Relaxed structures: TlSbPBr

Biaxial strain was applied to TlSbPBr in the (0001) plane. Positive strain is tensile. Indices refer to the conventional cell of the ordered crystal (R3m). The atoms and the rest of the lattice relaxed, so that the only stress is the imposed one.

TlSbPBr (R3m), -0.8% biaxial strain in the (0001) plane, relaxed in PBEsol (VASP):
{"group": "R3m", "cell": {"a": 3.941, "c": 24.357}, "sites": [["Br", "3a", 0, 0, 0.2489], ["P", "3a", 0, 0, 0.7386], ["Sb", "3a", 0, 0, 0.0158], ["Tl", "3a", 0, 0, 0.4968]]}

TlSbPBr (R3m), +0.8% biaxial strain in the (0001) plane, relaxed in PBEsol (VASP):
{"group": "R3m", "cell": {"a": 4.004, "c": 23.845}, "sites": [["Br", "3a", 0, 0, 0.2494], ["P", "3a", 0, 0, 0.7386], ["Sb", "3a", 0, 0, 0.0158], ["Tl", "3a", 0, 0, 0.4961]]}

TlSbPBr (R3m), +1.6% biaxial strain in the (0001) plane, relaxed in PBEsol (VASP):
{"group": "R3m", "cell": {"a": 4.036, "c": 23.595}, "sites": [["Br", "3a", 0, 0, 0.2497], ["P", "3a", 0, 0, 0.7387], ["Sb", "3a", 0, 0, 0.0158], ["Tl", "3a", 0, 0, 0.4959]]}

TlSbPBr (R3m), +1.6% biaxial strain in the (0001) plane, other dimensions held, relaxed in PBEsol (VASP):
{"group": "R3m", "cell": {"a": 4.036, "c": 24.102}, "sites": [["Br", "3a", 0, 0, 0.2488], ["P", "3a", 0, 0, 0.7381], ["Sb", "3a", 0, 0, 0.0162], ["Tl", "3a", 0, 0, 0.4969]]}
